Relaxed structures: HfCoAl5

In HfCoAl5, every Hf atom was replaced by Nb or Ta. Each began in the structure of HfCoAl5, and the atoms and the lattice relaxed within its symmetry.

HfCoAl5 (P4/mmm), relaxed in PBEsol (VASP):
{"group": "P4/mmm", "cell": {"a": 4.071, "c": 6.619}, "sites": [["Al", "1c", 0.5, 0.5, 0], ["Al", "4i", 0, 0.5, 0.3046], ["Co", "1b", 0, 0, 0.5], ["Hf", "1a", 0, 0, 0]]}

HfCoAl5 (P4/mmm), relaxed in BEEF-vdW (VASP):
{"group": "P4/mmm", "cell": {"a": 4.107, "c": 6.666}, "sites": [["Al", "1c", 0.5, 0.5, 0], ["Al", "4i", 0, 0.5, 0.3041], ["Co", "1b", 0, 0, 0.5], ["Hf", "1a", 0, 0, 0]]}

NbCoAl5 (P4/mmm), relaxed in PBEsol (VASP):
{"group": "P4/mmm", "cell": {"a": 4.03, "c": 6.51}, "sites": [["Al", "1c", 0.5, 0.5, 0], ["Al", "4i", 0, 0.5, 0.3008], ["Co", "1b", 0, 0, 0.5], ["Nb", "1a", 0, 0, 0]]}

NbCoAl5 (P4/mmm), relaxed in BEEF-vdW (VASP):
{"group": "P4/mmm", "cell": {"a": 4.063, "c": 6.559}, "sites": [["Al", "1c", 0.5, 0.5, 0], ["Al", "4i", 0, 0.5, 0.3002], ["Co", "1b", 0, 0, 0.5], ["Nb", "1a", 0, 0, 0]]}

TaCoAl5 (P4/mmm), relaxed in PBEsol (VASP):
{"group": "P4/mmm", "cell": {"a": 4.039, "c": 6.482}, "sites": [["Al", "1c", 0.5, 0.5, 0], ["Al", "4i", 0, 0.5, 0.2996], ["Co", "1b", 0, 0, 0.5], ["Ta", "1a", 0, 0, 0]]}

TaCoAl5 (P4/mmm), relaxed in BEEF-vdW (VASP):
{"group": "P4/mmm", "cell": {"a": 4.072, "c": 6.527}, "sites": [["Al", "1c", 0.5, 0.5, 0], ["Al", "4i", 0, 0.5, 0.299], ["Co", "1b", 0, 0, 0.5], ["Ta", "1a", 0, 0, 0]]}

TaCoAl5 (P4/mmm), held on the lattice of HfCoAl5, relaxed in r2SCAN (VASP):
{"group": "P4/mmm", "cell": {"a": 4.076, "c": 6.616}, "sites": [["Al", "1c", 0.5, 0.5, 0], ["Al", "4i", 0, 0.5, 0.3011], ["Co", "1b", 0, 0, 0.5], ["Ta", "1a", 0, 0, 0]]}

TaCoAl5 (P4/mmm), held on the lattice of HfCoAl5, relaxed in PBEsol (VASP):
{"group": "P4/mmm", "cell": {"a": 4.071, "c": 6.619}, "sites": [["Al", "1c", 0.5, 0.5, 0], ["Al", "4i", 0, 0.5, 0.3003], ["Co", "1b", 0, 0, 0.5], ["Ta", "1a", 0, 0, 0]]}

TaCoAl5 (P4/mmm), held on the lattice of HfCoAl5, relaxed in BEEF-vdW (VASP):
{"group": "P4/mmm", "cell": {"a": 4.107, "c": 6.666}, "sites": [["Al", "1c", 0.5, 0.5, 0], ["Al", "4i", 0, 0.5, 0.2996], ["Co", "1b", 0, 0, 0.5], ["Ta", "1a", 0, 0, 0]]}
